Monoclinic Li2AgCrF6 from first principles

The starting structure is that of Na2LiAlF6 (P21/c), with Al replaced by Cr, Li replaced by Ag, and Na replaced by Li.

VASP relaxed the atoms and the lattice in PBE+U, with PBE PAW potentials (Li_sv, F, Cr_pv, Ag), a 520 eV cutoff, Gaussian smearing of 0.05 eV, U = 3.7 eV on Cr d and 5×4×3 k-points along the computed cell's own vectors. r2SCAN was run once at that geometry, with no U, from the same starting spins. Its potential for Cr has the 3p shell in the core. The spins are collinear and spin–orbit coupling is left out, so no moment has an orbital part. An atom's moment is the part within a sphere round it, so the atoms' moments needn't add up to the cell's. In a test, such moments on V to Ni lay typically 0.2 to 0.4 μB from measured ordered moments. In a test, a search of spin orders like the one below ended with antiparallel spins for three in four known antiferromagnets, and with parallel ones for seven in eight ferromagnets.

Computing times, on virtual CPUs of a shared Intel Xeon server
Method | k-points | Work | Runs | Total CPU time
PBE+U (VASP) | 5×4×3 | 1 cell of 20 atoms, relaxed | 7 | 2.5 h
r2SCAN (VASP) | 5×4×3 | 1 cell of 20 atoms, fixed geometry | 1 | 4.9 h
A total includes any relaxation, mostly from another method's geometry, and further runs for band edges, spin states, other properties or references, whose cells and meshes can differ.

The atoms moved far, or the cell changed much in shape, as it relaxed. So its bonds may not be those of the starting structure. The PBE+U formation energy is against the pure elements, each relaxed by the same method but with no U on Cr. It includes the fitted corrections of Wang et al. (2021) that the Materials Project uses: −0.462 eV for each F and −1.999 eV for each Cr. In a test on known compounds, such values lay typically 0.05 eV per atom from measured enthalpies, and over 0.18 in one case of ten. It doesn't show whether the crystal is stable against other compounds.

The crystal is monoclinic (P21/c). Its 20-atom cell in JSON:
{"lattice_angstrom": [[5.4439, 0.0, -0.1291], [0.0, 5.3174, 0.0], [-5.6117, 0.0, 8.6082]], "species": ["Li", "Li", "Li", "Li", "F", "F", "F", "F", "F", "F", "F", "F", "F", "F", "F", "F", "Cr", "Cr", "Ag", "Ag"], "fractional": [[0.728, 0.9948, 0.7659], [0.272, 0.0052, 0.2341], [0.728, 0.5052, 0.2659], [0.272, 0.4948, 0.7341], [0.4493, 0.1481, 0.8081], [0.4493, 0.3519, 0.3081], [0.5507, 0.8519, 0.1919], [0.5507, 0.6481, 0.6919], [0.113, 0.1307, 0.9346], [0.7007, 0.1938, 0.6104], [0.887, 0.8693, 0.0654], [0.113, 0.3693, 0.4346], [0.887, 0.6307, 0.5654], [0.2993, 0.8062, 0.3896], [0.7007, 0.3062, 0.1104], [0.2993, 0.6938, 0.8896], [0.5, 0.0, 0.0], [0.5, 0.5, 0.5], [0.0, 0.0, 0.5], [0.0, 0.5, 0.0]]}

Spin moments in μB, in the same order of atoms:
PBE+U: 0.00 0.00 0.00 0.00 0.00 0.00 0.00 0.00 0.00 0.00 0.00 0.00 0.00 0.00 0.00 0.00 2.92 2.92 0.00 0.00
r2SCAN: 0.00 0.00 0.00 0.00 0.00 0.00 0.00 0.00 0.01 0.01 0.01 0.01 0.01 0.01 0.01 0.01 2.87 2.87 0.00 0.00

Property | Method and value
Net spin moment of the 20-atom cell | PBE+U gives 6.00 μB, r2SCAN gives 6.01 μB
Formation energy | PBE+U gives −2.748 eV/atom
Volume | PBE+U gives 12.27 Å³ per atom

In PBE+U the state given has parallel spins, and a gap at the computed k-points. Its spins started with sizes of 4 μB on Cr. The crystal was first relaxed from a start with parallel spins, and one other pattern of signs was then tried at that geometry. The first state is the one given. The other had antiparallel spins that cancel, and lay within 1 meV per atom of Cr of it, above or below. So small a difference leaves the true order open. The relaxation kept the symmetry of the atoms and their starting spins. Any distortions of under 0.02 Å were then averaged out.